Computed properties of YVNi2Sn2 (R3m)

This crystal was built from YNbNi2Sn2 (R3m; itself made from ZrNiSn by substitution) by replacing Nb by V.

Structure relaxed by r2SCAN in the program VASP. Also run on that structure: G0W0@PBE (VASP). Relaxed separately: PBEsol (VASP) and the machine-learned potential MACE-MPA-0.

Computing times, on virtual CPUs of a shared Intel Xeon server
Method | k-points | One run
r2SCAN (VASP) | 7×7×7 | not given
r2SCAN (GPAW) | 7×7×7 | 5.7 min on 8 CPUs
PBEsol (VASP) | 7×7×7 | not given
LAK (VASP) | 7×7×7 | not given
G0W0@PBE (VASP) | 3×3×3 | not given
MACE-MPA-0 | n/a | under 1 s on 1 CPU
One run is the wall time to compute the 6-atom cell from scratch, at fixed geometry with those k-points, plus any analysis of its bands, orbitals and charges, which differs between methods.

The G0W0@PBE gap is rough, as its k-mesh is coarse. The properties listed below are for a state with no moment on Ni.

{"space_group": "R3m (No. 160, hexagonal axes)", "abc_angstrom": [4.256, 4.256, 21.68], "angles": [90, 90, 120], "sites": [["Ni", "3a", 0, 0, 0.1312], ["Ni", "3a", 0, 0, 0.6111], ["Y", "3a", 0, 0, 0.0007], ["V", "3a", 0, 0, 0.503], ["Sn", "3a", 0, 0, 0.7599], ["Sn", "3a", 0, 0, 0.244]]}

Band gap (eV): r2SCAN gives 0.41, G0W0@PBE gives 0.60, PBEsol gives 0.36
Formation energy (eV/atom): r2SCAN gives −0.437, PBEsol gives −0.442, MACE-MPA-0 gives −0.328
Volume per atom (Å³): r2SCAN gives 18.89, PBEsol gives 18.42, MACE-MPA-0 gives 19.48
Bulk modulus (GPa): MACE-MPA-0 gives 92
Harmonic-mean electron mass (m_e): r2SCAN gives 0.730, PBEsol gives 0.697
Harmonic-mean hole mass (m_e): r2SCAN gives 1.10, PBEsol gives 1.17

In r2SCAN the gap is indirect; the conduction edge is mainly Ni d and V d.

At 0 K, MACE-MPA-0 finds no imaginary vibration in a supercell of 24 atoms.